Relaxed structures: ScAuGe

In ScAuGe, every Au atom was replaced by Mg, Ga or Cd. Each began in the structure of ScAuGe, and the atoms and the lattice relaxed within its symmetry.

ScMgGe (P63/mmc), unstable to distortion according to a learned potential, relaxed in r2SCAN (VASP):
{"group": "P6_3/mmc", "cell": {"a": 4.558, "c": 6.302}, "sites": [["Ge", "2d", "1/3", "2/3", 0.75], ["Mg", "2c", "1/3", "2/3", 0.25], ["Sc", "2a", 0, 0, 0]]}

ScMgGe (P63/mmc), unstable to distortion according to a learned potential, relaxed in PBE (VASP):
{"group": "P6_3/mmc", "cell": {"a": 4.597, "c": 6.304}, "sites": [["Ge", "2d", "1/3", "2/3", 0.75], ["Mg", "2c", "1/3", "2/3", 0.25], ["Sc", "2a", 0, 0, 0]]}

ScGaGe (P63/mmc), unstable to distortion according to a learned potential, relaxed in PBE (VASP):
{"group": "P6_3/mmc", "cell": {"a": 4.505, "c": 6.272}, "sites": [["Ga", "2c", "1/3", "2/3", 0.25], ["Ge", "2d", "1/3", "2/3", 0.75], ["Sc", "2a", 0, 0, 0]]}

ScCdGe (P63mc), unstable to distortion according to a learned potential, relaxed in r2SCAN (VASP):
{"group": "P6_3mc", "cell": {"a": 4.614, "c": 6.426}, "sites": [["Cd", "2b", "1/3", "2/3", 0.7472], ["Ge", "2b", "1/3", "2/3", 0.2522], ["Sc", "2a", 0, 0, 0.4998]]}

ScCdGe (P63mc), unstable to distortion according to a learned potential, relaxed in PBE (VASP):
{"group": "P6_3mc", "cell": {"a": 4.671, "c": 6.409}, "sites": [["Cd", "2b", "1/3", "2/3", 0.7482], ["Ge", "2b", "1/3", "2/3", 0.2512], ["Sc", "2a", 0, 0, 0.4998]]}

ScCdGe (P63mc), held on the lattice of ScAuGe, relaxed in r2SCAN (VASP):
{"group": "P6_3mc", "cell": {"a": 4.325, "c": 6.916}, "sites": [["Cd", "2b", "1/3", "2/3", 0.7306], ["Ge", "2b", "1/3", "2/3", 0.2718], ["Sc", "2a", 0, 0, 0.4968]]}

ScCdGe (P63mc), held on the lattice of ScAuGe, relaxed in PBE (VASP):
{"group": "P6_3mc", "cell": {"a": 4.368, "c": 6.91}, "sites": [["Cd", "2b", "1/3", "2/3", 0.7278], ["Ge", "2b", "1/3", "2/3", 0.2757], ["Sc", "2a", 0, 0, 0.4957]]}
